Relaxed structures: Sc2S2O6ClF

In Sc2S2O6ClF, a fraction x of the Sc atoms was replaced by Lu. Every composition used one cell of 12 atoms with 2 of these sites, and the atoms and the lattice relaxed.

LuScS2O6ClF (Pm), relaxed in PBEsol:
{"group": "Pm", "cell": {"a": 4.782, "b": 6.645, "c": 6.152, "beta": 95.86}, "sites": [["Cl", "1a", 0.4681, 0, 0.8616], ["F", "1b", 0.5127, 0.5, 0.1345], ["Lu", "1b", 0.0808, 0.5, 0.1325], ["O", "1a", 0.936, 0, 0.5215], ["O", "1b", 0.0633, 0.5, 0.4856], ["O", "2c", 0.0349, 0.1712, 0.1824], ["O", "2c", 0.9547, 0.3245, 0.8159], ["S", "1a", 0.1381, 0, 0.3477], ["S", "1b", 0.8547, 0.5, 0.6533], ["Sc", "1a", 0.9671, 0, 0.8667]]}

Lu2S2O6ClF (Pm), unstable to distortion according to a learned potential, relaxed in PBEsol:
{"group": "Pm", "cell": {"a": 5.024, "b": 6.758, "c": 6.235, "beta": 95.37}, "sites": [["Cl", "1a", 0.4691, 0, 0.8517], ["F", "1b", 0.4841, 0.5, 0.1368], ["Lu", "1a", 0.9677, 0, 0.8653], ["Lu", "1b", 0.0831, 0.5, 0.1362], ["O", "1a", 0.9471, 0, 0.5128], ["O", "1b", 0.0394, 0.5, 0.4838], ["O", "2c", 0.0502, 0.1719, 0.1851], ["O", "2c", 0.9554, 0.329, 0.8189], ["S", "1a", 0.1449, 0, 0.3451], ["S", "1b", 0.8533, 0.5, 0.6601]]}
